Computed properties of MnCdAl4O8 (F-43m)

This crystal was derived from NiAl2O4 (Fd-3m) by replacing Ni by Cd, then replacing 50% of the Cd by Mn in an ordered pattern.

Method
HSE06: hybrid DFT (VASP), gave the structure
r2SCAN: meta-GGA DFT (VASP), relaxed for itself
PBEsol+U+SOC: plane-wave DFT (VASP; U = 4.5 eV on Mn d), at the HSE06 geometry

Computing times, on virtual CPUs of a shared Intel Xeon server
Method | k-points | One run
HSE06 (VASP) | 2×2×2 | not given
r2SCAN (VASP) | 6×6×6 | not given
PBEsol+U+SOC (VASP) | 6×6×6 | not given
SCAN (VASP) | 6×6×6 | not given
TM (VASP) | 6×6×6 | not given
DD-r2SCANH (VASP) | 3×3×3 | not given
HSE06+BSE (VASP) | 5×5×5 | not given
PBEsol+DMFT (w2dynamics) | 10×10×10 | 6.8 min on 8 CPUs
One run is the wall time to compute the 14-atom cell from scratch, at fixed geometry with those k-points, plus any analysis of its bands, orbitals and charges, which differs between methods. One run of DD-r2SCANH (VASP) leaves out the run for its permittivity. Semilocal runs correct the energies, forces and stresses of HSE06 (VASP) for a coarse k-mesh, and a single run's time leaves them out. The time of a method with +BSE in its name includes its semilocal bands and screening, but not the run whose gap it borrows. DMFT's k-points and times are for primitive cells, which can have fewer atoms, and one run covers its bands and all the iterations of its loop.

The formation energy's elemental references include antiferromagnetic fcc Mn. The HSE06 k-mesh is coarse, which can put its gap about 0.1 eV off. Bulk MnCdAl4O8 was computed with parallel spins. At its relaxed geometry under PBEsol, one antiparallel start ends within 15 meV per magnetic atom, so the true order is left open.

Properties
Property | HSE06 | r2SCAN | PBEsol+U+SOC
Band gap (eV) | 3.94 | 2.46 | 2.60
Formation energy (eV/atom) | −2.720 | −2.856 | n/a
Spin moment per atom (μB) | 0.36 | 0.36 | 0.36
Volume per atom (Å³) | 10.19 | 10.19 | n/a

In HSE06 the valence edge is mainly Mn d and O p; the conduction edge is mainly O s and Al s. The hybrid DD-r2SCANH in the program VASP disagrees on the band gap, giving 5.29 eV. Dynamical mean-field theory (PBEsol+DMFT in w2dynamics; U = 6.8 eV and J = 0.76 eV on Mn d; a static U of 8 eV on O p) describes the paramagnet at 600 K. Such results depend on U and J, and a gap is typically 0.6 eV off. The paramagnet is an insulator, whose gap is set by a wide band with few states. It has a gap of about 4.3 eV and unscreened d moments of up to 4.8 μB. Excitons were added by the Bethe-Salpeter equation (HSE06+BSE, in VASP), on r2SCAN bands moved rigidly to the gap of HSE06. The equation's k-mesh and limited bands can put its refractive index 5% off, or 10% near the absorption edge. HSE06's gap is often 1 to 3 eV too narrow in a wide-gap crystal, and about 1 eV in a thin film, which puts the excitons too low by as much, and an index up to 15% too high. In HSE06+BSE, the mean refractive index at 589 nm is 1.81.

Stability
At 0 K, PBEsol in the program VASP finds no imaginary vibration at the zone centre. Its HSE06 energy of mixing from CdAl2O4 and MnAl2O4 in the Fd-3m structure is +6 meV/atom.

Structure
data_MnCdAl4O8
_symmetry_space_group_name_H-M 'F-43m'
_symmetry_Int_Tables_number 216
_cell_length_a 8.294
_cell_length_b 8.294
_cell_length_c 8.294
_cell_angle_alpha 90
_cell_angle_beta 90
_cell_angle_gamma 90
loop_
_atom_site_label
_atom_site_fract_x
_atom_site_fract_y
_atom_site_fract_z
O1 0.1083 0.1083 0.1083
O2 0.1452 0.1452 0.6452
Al1 0.1252 0.1252 0.8748
Mn1 0.25 0.25 0.25
Cd1 0 0 0.5